Relaxed structures: CuCd2GaS4

In CuCd2GaS4, one Cu atom in 5 was replaced by Mg or Ag. All runs used one cell of 40 atoms, in which the atoms and the lattice relaxed.

CuCd2GaS4 (I-42m), relaxed in r2SCAN:
{"group": "I-42m", "cell": {"a": 5.557, "c": 11.297}, "sites": [["Cd", "4d", 0, 0.5, 0.25], ["Cu", "2a", 0, 0, 0], ["Ga", "2b", 0, 0, 0.5], ["S", "8i", 0.2475, 0.2475, 0.3909]]}

Mg substituting for Cu in CuCd2GaS4 (I-42m), 1 in 5, relaxed in r2SCAN:
{"group": "I-4", "cell": {"a": 12.514, "c": 11.391}, "sites": [["Cd", "2c", 0, 0.5, 0.25], ["Cd", "2d", 0, 0.5, 0.75], ["Cd", "8g", 0.0987, 0.2035, 0.2538], ["Cd", "8g", 0.104, 0.2018, 0.7457], ["Cu", "8g", 0.1007, 0.7002, 0.4997], ["Ga", "2b", 0, 0, 0.5], ["Ga", "8g", 0.1004, 0.6956, 0.0024], ["Mg", "2a", 0, 0, 0], ["S", "8g", 0.0494, 0.3509, 0.6084], ["S", "8g", 0.0495, 0.3498, 0.1095], ["S", "8g", 0.0498, 0.8512, 0.392], ["S", "8g", 0.0524, 0.8414, 0.8844], ["S", "8g", 0.2483, 0.75, 0.1083]]}

Mg substituting for Cu in CuCd2GaS4 (I-42m), 1 in 5, relaxed in PBE:
{"group": "I-4", "cell": {"a": 12.638, "c": 11.477}, "sites": [["Cd", "2c", 0, 0.5, 0.25], ["Cd", "2d", 0, 0.5, 0.75], ["Cd", "8g", 0.0985, 0.2034, 0.2535], ["Cd", "8g", 0.1039, 0.2015, 0.746], ["Cu", "8g", 0.1005, 0.7003, 0.4999], ["Ga", "2b", 0, 0, 0.5], ["Ga", "8g", 0.1006, 0.6956, 0.0027], ["Mg", "2a", 0, 0, 0], ["S", "8g", 0.049, 0.3506, 0.6089], ["S", "8g", 0.05, 0.8505, 0.3916], ["S", "8g", 0.0502, 0.3501, 0.1097], ["S", "8g", 0.0523, 0.8419, 0.8843], ["S", "8g", 0.2491, 0.7501, 0.1089]]}

Ag substituting for Cu in CuCd2GaS4 (I-42m), 1 in 5, relaxed in r2SCAN:
{"group": "I-4", "cell": {"a": 12.529, "c": 11.272}, "sites": [["Ag", "2a", 0, 0, 0], ["Cd", "2c", 0, 0.5, 0.25], ["Cd", "2d", 0, 0.5, 0.75], ["Cd", "8g", 0.0993, 0.2015, 0.2523], ["Cd", "8g", 0.1032, 0.2032, 0.7478], ["Cu", "8g", 0.1031, 0.7015, 0.4987], ["Ga", "2b", 0, 0, 0.5], ["Ga", "8g", 0.0996, 0.6944, 0.9995], ["S", "8g", 0.0466, 0.3504, 0.6075], ["S", "8g", 0.049, 0.3495, 0.1099], ["S", "8g", 0.0503, 0.8525, 0.3907], ["S", "8g", 0.0539, 0.835, 0.8814], ["S", "8g", 0.2461, 0.7482, 0.1075]]}

Ag substituting for Cu in CuCd2GaS4 (I-42m), 1 in 5, relaxed in PBE:
{"group": "I-4", "cell": {"a": 12.645, "c": 11.374}, "sites": [["Ag", "2a", 0, 0, 0], ["Cd", "2c", 0, 0.5, 0.25], ["Cd", "2d", 0, 0.5, 0.75], ["Cd", "8g", 0.0996, 0.2018, 0.2523], ["Cd", "8g", 0.1027, 0.2028, 0.7479], ["Cu", "8g", 0.1026, 0.7012, 0.4989], ["Ga", "2b", 0, 0, 0.5], ["Ga", "8g", 0.0998, 0.6949, 0.9995], ["S", "8g", 0.0466, 0.3502, 0.6079], ["S", "8g", 0.0495, 0.3497, 0.1101], ["S", "8g", 0.0504, 0.8516, 0.3905], ["S", "8g", 0.0538, 0.8363, 0.8815], ["S", "8g", 0.247, 0.7489, 0.1078]]}
